Relaxed structures: TiAlO3

In TiAlO3, every O atom was replaced by S or Se. Each began in the structure of TiAlO3, and the atoms and the lattice relaxed within its symmetry.

TiAlS3 (Pnma), spin-polarized, relaxed in PBEsol (VASP):
{"group": "Pnma", "cell": {"a": 6.234, "b": 9.076, "c": 5.88}, "sites": [["Al", "4b", 0, 0, 0.5], ["S", "4c", 0.054, 0.25, 0.661], ["S", "8d", 0.182, 0.0825, 0.1806], ["Ti", "4c", 0.1059, 0.75, 0.9511]]}

TiAlSe3 (Pnma), spin-polarized, unstable to distortion according to a learned potential, relaxed in PBEsol (VASP):
{"group": "Pnma", "cell": {"a": 6.552, "b": 9.674, "c": 6.214}, "sites": [["Al", "4b", 0, 0, 0.5], ["Se", "4c", 0.0518, 0.25, 0.6637], ["Se", "8d", 0.1793, 0.0846, 0.1792], ["Ti", "4c", 0.1124, 0.75, 0.9492]]}
